Computed properties of In2TiF6 (P-3m1)

The starting structure is a calculated one, made by putting other elements into a structure from the Materials Project or the Crystallography Open Database and relaxing it with the learned potential PET-OMat.

Method
HSE06: hybrid DFT (VASP), gave the structure
r2SCAN: meta-GGA DFT (VASP), relaxed for itself
PET-MAD-S 1.6: machine-learned potential, relaxed for itself
rSCAN: meta-GGA DFT (GPAW), at the HSE06 geometry

Computing times, on virtual CPUs of a shared Intel Xeon server
Method | k-points | One run
HSE06 (VASP) | 3×3×3 | not given
r2SCAN (VASP) | 5×5×5 | not given
rSCAN (GPAW) | 5×5×5 | 3.3 min on 2 CPUs
TM (VASP) | 5×5×5 | not given
N12-SX (VASP) | 3×3×3 | not given
HSE06+BSE (VASP) | 5×5×5 | not given
PET-MAD-S 1.6 | n/a | under 1 s on 1 CPU
One run is the wall time to compute the 9-atom cell from scratch, at fixed geometry with those k-points, plus any analysis of its bands, orbitals and charges, which differs between methods. Semilocal runs correct the energies, forces and stresses of HSE06 (VASP) for a coarse k-mesh, and a single run's time leaves them out. The time of a method with +BSE in its name includes its semilocal bands and screening, but not the run whose gap it borrows.

A machine-learned potential finds that this structure, once disturbed, distorts and gains at least 10 meV per atom. The HSE06 k-mesh is coarse, which can put its gap about 0.05 eV off.

Structure
The crystal is trigonal (P-3m1). Its primitive cell in POSCAR format:
In2TiF6
1.0
5.1942 0 -2.9989
-5.1942 0 -2.9989
0 4.8799 0
F Ti In
6 1 2
Direct
0.1489 0.8511 0.7826
0.8511 0.1489 0.2174
0.1489 0.2978 0.7826
0.8511 0.7022 0.2174
0.7022 0.8511 0.7826
0.2978 0.1489 0.2174
0 0 0
0.3333 0.6667 0.3607
0.6667 0.3333 0.6393

Ti has 6 F at 1.88 Å.

Properties
Property | Method and value
Band gap (eV) | HSE06 gives 4.03, r2SCAN gives 2.65, rSCAN gives 3.19
Formation energy (eV/atom) | HSE06 gives −2.775, r2SCAN gives −2.883, PET-MAD-S 1.6 gives −2.902
Volume per atom (Å³) | HSE06 gives 16.89, r2SCAN gives 15.97, PET-MAD-S 1.6 gives 16.00
Harmonic-mean hole mass (m_e) | r2SCAN gives 1.86
Highest TO phonon at Γ (cm⁻¹) | PET-MAD-S 1.6 gives 570

In HSE06 the valence edge is mainly In s; the conduction edge is mainly Ti d. Excitons were added by the Bethe-Salpeter equation (HSE06+BSE, in VASP), on r2SCAN bands moved rigidly to the gap of HSE06. In tests, such excitons' binding energies lay 10 to 90% above those of published calculations. The ions are held still. In a polar crystal their screening weakens the real binding, at times severalfold if it is well under 1 eV. The equation's k-mesh and limited bands can put its refractive index 5% off, or 10% near the absorption edge. HSE06's gap is often 1 to 3 eV too narrow in a wide-gap crystal, and about 1 eV in a thin film, which puts the excitons too low by as much, and an index up to 15% too high. In HSE06+BSE, the lowest direct exciton's binding energy is 1.03 eV, the lowest bright exciton's energy is 3.05 eV and the mean refractive index at 589 nm is 2.16. The binding energy counts from the smallest direct gap, and that exciton is dark or weak.

Stability
At 0 K, PBEsol in the program Quantum ESPRESSO finds it unstable against strain.